Orthorhombic BaAgSn from first principles

The starting structure is a calculated one from the Open Quantum Materials Database.

The geometry is from r2SCAN (our DFT code, 500 eV cutoff) under symmetry constraints. Values from the hybrid HSE06 (our DFT code), PBEsol (our DFT code) and the machine-learned potential PET-MAD-S 1.6 follow a separate relaxation.

Computing times, on virtual CPUs of a shared AMD EPYC server
Method | k-points | One run
r2SCAN (our DFT code) | 9×9×9 | 3.7 min on 1 CPU
r2SCAN (VASP) | 9×9×9 | not given
PBEsol (our DFT code) | 9×9×9 | 2.1 min on 1 CPU
r2SCAN+SOC (our DFT code) | 9×9×9 | 4.5 min on 4 CPUs
HSE06 (our DFT code) | 7×7×7 | 88 s on 8 CPUs
PET-MAD-S 1.6 | n/a | under 1 s on 1 CPU
One run is the wall time to compute the 6-atom cell from scratch, at fixed geometry with those k-points, plus any analysis of its bands, orbitals and charges, which differs between methods.

HSE06 tends to make a metal's bands too wide and its moments too large, so a GGA is often nearer to measurement. The density of states is a broadened average over interpolated bands, and can be 20% or more from the value at the Fermi level itself.

Orthorhombic, Imm2 (No. 44), with a = 5.089 Å, b = 8.180 Å, c = 8.695 Å
Ag 4d (0, 0.215, 0.627)
Sn 4d (0, 0.310, 0.293)
Ba 2a (0, 0, 0.000), 2b (1/2, 0, 0.425)

Property | Method and value
Formation energy (eV/atom) | r2SCAN gives −0.585, HSE06 gives −0.575, PBEsol gives −0.556, PET-MAD-S 1.6 gives −0.604
Volume per atom (Å³) | r2SCAN gives 30.16, HSE06 gives 30.33, PBEsol gives 28.62, PET-MAD-S 1.6 gives 30.32
Bulk modulus (GPa) | PET-MAD-S 1.6 gives 37
Density of states at E_F (states/eV per atom) | r2SCAN gives 0.28, HSE06 gives 0.20, PBEsol gives 0.39

It has no band gap in r2SCAN. It has none in HSE06 either.

At 0 K, PET-MAD-S 1.6 finds no imaginary vibration in a supercell of 48 atoms.